Crystal record: K2Li2AsI (R3m)

K2Li2AsI was derived from K2Li2AsCl (R3m; itself made from Li2S by substitution) by replacing Cl by I.

The DFT code relaxed the cell in PBEsol, with the DFT code's soft PAW datasets, plane waves to 420 eV, Gaussian smearing of 0.02 eV. That geometry also served for the hybrid B3LYP+D3(BJ). A copy was also relaxed with the machine-learned potential SevenNet-l3i5.

Computing times, on virtual CPUs of a shared Intel Xeon (Granite Rapids) server
Method | k-points | One run
PBEsol | 6×6×6 | 62 s on 1 CPU
r2SCAN | 6×6×6 | 49 s on 1 CPU
B3LYP+D3(BJ) | 3×3×3 | 2.2 min on 1 CPU
SevenNet-l3i5 | n/a | under 1 s on 1 CPU
One run is the wall time to compute the 6-atom cell from scratch, at fixed geometry with those k-points, plus any analysis of its bands, orbitals and charges, which differs between methods.

A machine-learned potential finds that this structure, once disturbed, distorts and gains at least 75 meV per atom. Spin-orbit coupling is left out of the properties listed below, though the crystal holds I. The formation energy's elemental references include the I2 molecule.

{"space_group": "R3m (No. 160, hexagonal axes)", "abc_angstrom": [5.136, 5.136, 27.487], "angles": [90, 90, 120], "sites": [["Li", "3a", 0, 0, 0.339], ["Li", "3a", 0, 0, 0.906], ["I", "3a", 0, 0, 0.5131], ["K", "3a", 0, 0, 0.1093], ["K", "3a", 0, 0, 0.6358], ["As", "3a", 0, 0, 0.9968]]}

At 0 K, PBEsol finds it unstable, with imaginary vibration at the zone centre (down to 27i cm⁻¹).

Property | Method and value
Band gap (eV) | PBEsol gives 0.55, B3LYP+D3(BJ) gives 1.59
Formation energy (eV/atom) | PBEsol gives −0.686, SevenNet-l3i5 gives −0.697
Volume per atom (Å³) | PBEsol gives 34.88, SevenNet-l3i5 gives 36.60
Highest TO phonon at Γ (cm⁻¹) | PBEsol gives 347, SevenNet-l3i5 gives 284

In PBEsol the gap is nearly direct; the valence edge is mainly As p.